Relaxed structures: Sc4GaN5

In Sc4GaN5, one Ga atom in 4 was replaced by Al, Ge or In. All runs used one cell of 40 atoms, in which the atoms and the lattice relaxed.

Al substituting for Ga in Sc4GaN5 (R-3m), 1 in 4, relaxed in PBEsol (VASP):
{"group": "R-3m", "cell": {"a": 6.271, "c": 37.982}, "sites": [["Al", "3b", 0, 0, 0.5], ["Ga", "9d", 0, 0.5, 0.5], ["N", "3a", 0, 0, 0], ["N", "6c", 0, 0, 0.1974], ["N", "6c", 0, 0, 0.4014], ["N", "9e", 0, 0.5, 0], ["N", "18h", 0.0007, 0.5003, 0.5983], ["N", "18h", 0.0066, 0.5033, 0.1972], ["Sc", "6c", 0, 0, 0.1029], ["Sc", "6c", 0, 0, 0.2992], ["Sc", "18h", 0.0001, 0.5001, 0.7008], ["Sc", "18h", 0.0002, 0.5001, 0.1024]]}

Ge substituting for Ga in Sc4GaN5 (R-3m), 1 in 4, relaxed in PBEsol (VASP):
{"group": "R-3m", "cell": {"a": 6.264, "c": 38.104}, "sites": [["Ga", "9d", 0, 0.5, 0.5], ["Ge", "3b", 0, 0, 0.5], ["N", "3a", 0, 0, 0], ["N", "6c", 0, 0, 0.1973], ["N", "6c", 0, 0, 0.4016], ["N", "9e", 0, 0.5, 0], ["N", "18h", 0.0016, 0.5008, 0.598], ["N", "18h", 0.0084, 0.5042, 0.1968], ["Sc", "6c", 0, 0, 0.1017], ["Sc", "6c", 0, 0, 0.2997], ["Sc", "18h", 0.0001, 0.5, 0.2996], ["Sc", "18h", 0.0015, 0.5007, 0.8986]]}

In substituting for Ga in Sc4GaN5 (R-3m), 1 in 4, relaxed in PBEsol (VASP):
{"group": "R-3m", "cell": {"a": 6.316, "c": 38.21}, "sites": [["Ga", "9e", 0, 0.5, 0], ["In", "3a", 0, 0, 0], ["N", "3b", 0, 0, 0.5], ["N", "6c", 0, 0, 0.0986], ["N", "6c", 0, 0, 0.3022], ["N", "9d", 0, 0.5, 0.5], ["N", "18h", 0.0018, 0.5009, 0.9009], ["N", "18h", 0.0104, 0.5052, 0.3009], ["Sc", "6c", 0, 0, 0.2005], ["Sc", "6c", 0, 0, 0.3985], ["Sc", "18h", 0.0001, 0.5, 0.7995], ["Sc", "18h", 0.0015, 0.5007, 0.3984]]}
